Relaxed structures: CdZn4SSe4

Shear strain was applied to CdZn4SSe4 between [001] and [100]. The strain is the decrease of the right angle between them, in hundredths of a radian. Indices refer to the conventional cell of the ordered crystal (Imm2). Only the atoms relaxed in the strained cells.

CdZn4SSe4 (Imm2), relaxed in r2SCAN (VASP):
{"group": "Imm2", "cell": {"a": 4.029, "b": 20.117, "c": 5.723}, "sites": [["Cd", "2a", 0, 0, 0.9841], ["S", "2b", 0, 0.5, 0.2142], ["Se", "4d", 0, 0.105, 0.2597], ["Se", "4d", 0, 0.3016, 0.2576], ["Zn", "4d", 0, 0.2029, 0.0048], ["Zn", "4d", 0, 0.4007, 0.0037]]}

CdZn4SSe4 (Imm2), +1.2% shear strain between [001] and [100], relaxed in r2SCAN (VASP):
{"group": "Cm", "cell": {"a": 6.96, "b": 20.117, "c": 4.029, "beta": 124.68}, "sites": [["Cd", "2a", 0.0159, 0, 0.0187], ["S", "2a", 0.2859, 0, 0.7846], ["Se", "4b", 0.2403, 0.395, 0.737], ["Se", "4b", 0.2425, 0.1985, 0.7423], ["Zn", "4b", 0.4953, 0.2972, 0.9985], ["Zn", "4b", 0.4961, 0.0993, 0.9955]]}

CdZn4SSe4 (Imm2), +1.2% shear strain between [001] and [100], relaxed in PBEsol (VASP):
{"group": "Cm", "cell": {"a": 6.92, "b": 20.003, "c": 4.009, "beta": 124.71}, "sites": [["Cd", "2a", 0.0161, 0, 0.0201], ["S", "2a", 0.2842, 0, 0.7842], ["Se", "4b", 0.2407, 0.3951, 0.7386], ["Se", "4b", 0.2424, 0.1983, 0.7405], ["Zn", "4b", 0.4954, 0.2969, 0.9963], ["Zn", "4b", 0.4964, 0.0991, 0.9975]]}

CdZn4SSe4 (Imm2), +2.4% shear strain between [001] and [100], relaxed in r2SCAN (VASP):
{"group": "Cm", "cell": {"a": 6.92, "b": 20.117, "c": 4.029, "beta": 124.22}, "sites": [["Cd", "2a", 0.4842, 0.5, 0.9769], ["S", "2a", 0.2141, 0.5, 0.2153], ["Se", "4b", 0.2574, 0.3015, 0.2591], ["Se", "4b", 0.2597, 0.105, 0.2655], ["Zn", "4b", 0.004, 0.4007, 0.0044], ["Zn", "4b", 0.0047, 0.2027, 0]]}

CdZn4SSe4 (Imm2), +2.4% shear strain between [001] and [100], relaxed in PBEsol (VASP):
{"group": "Cm", "cell": {"a": 6.881, "b": 20.003, "c": 4.009, "beta": 124.25}, "sites": [["Cd", "2a", 0.484, 0.5, 0.9756], ["S", "2a", 0.2158, 0.5, 0.2157], ["Se", "4b", 0.2575, 0.3017, 0.2613], ["Se", "4b", 0.2593, 0.1049, 0.2635], ["Zn", "4b", 0.0036, 0.4009, 0.0018], ["Zn", "4b", 0.0047, 0.2031, 0.0027]]}

CdZn4SSe4 (Imm2), +3.6% shear strain between [001] and [100], relaxed in r2SCAN (VASP):
{"group": "Cm", "cell": {"a": 6.881, "b": 20.117, "c": 4.03, "beta": 123.76}, "sites": [["Cd", "2a", 0.4842, 0.5, 0.9715], ["S", "2a", 0.2143, 0.5, 0.2143], ["Se", "4b", 0.2573, 0.3015, 0.2615], ["Se", "4b", 0.2596, 0.1049, 0.2673], ["Zn", "4b", 0.004, 0.4007, 0.0033], ["Zn", "4b", 0.0049, 0.2027, 0]]}

CdZn4SSe4 (Imm2), +3.6% shear strain between [001] and [100], relaxed in PBEsol (VASP):
{"group": "Cm", "cell": {"a": 6.842, "b": 20.003, "c": 4.01, "beta": 123.79}, "sites": [["Cd", "2a", 0.4841, 0.5, 0.9714], ["S", "2a", 0.2158, 0.5, 0.2155], ["Se", "4b", 0.2574, 0.3017, 0.2631], ["Se", "4b", 0.2592, 0.1049, 0.2656], ["Zn", "4b", 0.0037, 0.4009, 0.0011], ["Zn", "4b", 0.0047, 0.2031, 0.0017]]}
